Relaxed structures: MnB2

One point defect at a time was put into MnB2: B vacancy; B interstitial; H interstitial. The perfect cell has 24 atoms. Its lattice was held, and the atoms relaxed.

A neutral B interstitial in MnB2 (P6/mmm), 24-atom cell, spin-polarized, relaxed in PBEsol (Quantum ESPRESSO):
{"group": "Amm2", "cell": {"a": 5.769, "b": 5.975, "c": 10.348}, "sites": [["B", "2b", 0.5, 0, 0.2073], ["B", "4c", 0.2265, 0, 0.1582], ["B", "4c", 0.2335, 0, 0.8363], ["B", "4c", 0.2409, 0, 0.6682], ["B", "4c", 0.2706, 0, 0.3248], ["B", "8f", 0.2415, 0.2426, 0.5812], ["B", "8f", 0.2457, 0.2467, 0.4162], ["Mn", "2a", 0, 0, 0.4897], ["Mn", "2a", 0, 0, 0.9921], ["Mn", "2b", 0.5, 0, 0.0082], ["Mn", "2b", 0.5, 0, 0.513], ["Mn", "4d", 0, 0.2437, 0.2442], ["Mn", "4e", 0.5, 0.202, 0.7769]]}
